CaTiRhP2 (I-4m2)

CaTiRhP2 was modelled from CaMnRhP2 (I-4m2) by replacing Mn by Ti.

We optimised the atoms and lattice with plane-wave PBEsol in VASP, keeping the symmetry. For comparison we relaxed it with the machine-learned potential MACE-MPA-0.

Computing times, on virtual CPUs of a shared Intel Xeon server
Method | k-points | One run
PBEsol (VASP) | 11×11×11 | not given
TM (VASP) | 11×11×11 | not given
MACE-MPA-0 | n/a | under 1 s on 1 CPU
PBEsol+DMFT (w2dynamics) | 12×12×12 | 13 min on 8 CPUs
One run is the wall time to compute the 5-atom cell from scratch, at fixed geometry with those k-points, plus any analysis of its bands, orbitals and charges, which differs between methods. DMFT's k-points and times are for primitive cells, which can have fewer atoms, and one run covers its bands and all the iterations of its loop.

The formation energy's elemental references include orthorhombic P. The density of states is a broadened average over interpolated bands, and can be 20% or more from the value at the Fermi level itself.

{"space_group": "I-4m2 (No. 119)", "abc_angstrom": [4.044, 4.044, 10.105], "angles": [90, 90, 90], "sites": [["P", "4e", 0, 0, 0.3792], ["Ca", "2a", 0, 0, 0], ["Ti", "2c", 0, 0.5, 0.25], ["Rh", "2d", 0.5, 0, 0.25]]}

Method | Formation energy (eV/atom) | Volume per atom (Å³) | Bulk modulus (GPa) | Density of states at E_F (states/eV per atom)
PBEsol | −1.077 | 16.52 | n/a | 0.86
MACE-MPA-0 | −1.039 | 16.82 | 81 | n/a

It has no band gap in PBEsol, and the states at the Fermi level are mainly Ti d and Rh d. r2SCAN in the program GPAW has no result, as it relaxes the crystal to another structure. Dynamical mean-field theory (PBEsol+DMFT in w2dynamics; U = 4.5 eV and J = 0.67 eV on Rh d; U = 3.7 eV and J = 0.57 eV on Ti d; a static U of 2 eV on P p) describes the paramagnet at 600 K. Such results depend on U and J, and some true Mott insulators stay metals. The paramagnet is a Fermi liquid. It has a mass enhancement of 1.2 and no large unscreened d moment.

At 0 K, MACE-MPA-0 finds no imaginary vibration in a supercell of 40 atoms.